Relaxed structures: Ni4GeSi3

A uniaxial stress strained Ni4GeSi3 along [001]. Positive strain is tensile. Indices refer to the conventional cell of the ordered crystal (Pm). The atoms and the rest of the lattice relaxed, so that the only stress is the imposed one.

Ni4GeSi3 (Pm), -0.8% uniaxial strain along [001], relaxed in PBE (VASP):
{"group": "Pm", "cell": {"a": 5.209, "b": 3.429, "c": 5.627, "beta": 90.08}, "sites": [["Ge", "1b", 0.3182, 0.5, 0.9106], ["Ni", "1a", 0.5154, 0, 0.6808], ["Ni", "1a", 0.9989, 0, 0.8078], ["Ni", "1b", 0.4938, 0.5, 0.3146], ["Ni", "1b", 0.9878, 0.5, 0.1951], ["Si", "1a", 0.1813, 0, 0.4153], ["Si", "1a", 0.6844, 0, 0.0913], ["Si", "1b", 0.8202, 0.5, 0.5846]]}

Ni4GeSi3 (Pm), +0.8% uniaxial strain along [001], relaxed in PBE (VASP):
{"group": "Pm", "cell": {"a": 5.211, "b": 3.392, "c": 5.718, "beta": 90.02}, "sites": [["Ge", "1b", 0.3175, 0.5, 0.9143], ["Ni", "1a", 0.5144, 0, 0.6818], ["Ni", "1a", 0.9981, 0, 0.806], ["Ni", "1b", 0.4945, 0.5, 0.3136], ["Ni", "1b", 0.9885, 0.5, 0.1965], ["Si", "1a", 0.1822, 0, 0.4185], ["Si", "1a", 0.6855, 0, 0.088], ["Si", "1b", 0.8193, 0.5, 0.5813]]}

Ni4GeSi3 (Pm), +1.6% uniaxial strain along [001], relaxed in PBE (VASP):
{"group": "Pm", "cell": {"a": 5.222, "b": 3.366, "c": 5.763, "beta": 90.0}, "sites": [["Ge", "1b", 0.3171, 0.5, 0.0836], ["Ni", "1a", 0.5139, 0, 0.3178], ["Ni", "1a", 0.9975, 0, 0.1947], ["Ni", "1b", 0.495, 0.5, 0.6868], ["Ni", "1b", 0.9889, 0.5, 0.8029], ["Si", "1a", 0.1827, 0, 0.5796], ["Si", "1a", 0.686, 0, 0.914], ["Si", "1b", 0.8188, 0.5, 0.4206]]}

Ni4GeSi3 (Pm), +1.6% uniaxial strain along [001], other dimensions held, relaxed in PBE (VASP):
{"group": "Pm", "cell": {"a": 5.207, "b": 3.414, "c": 5.763, "beta": 90.04}, "sites": [["Ge", "1b", 0.3169, 0.5, 0.9145], ["Ni", "1a", 0.5136, 0, 0.6827], ["Ni", "1a", 0.9977, 0, 0.8046], ["Ni", "1b", 0.495, 0.5, 0.3126], ["Ni", "1b", 0.989, 0.5, 0.1979], ["Si", "1a", 0.1829, 0, 0.4185], ["Si", "1a", 0.6867, 0, 0.0879], ["Si", "1b", 0.8184, 0.5, 0.5812]]}
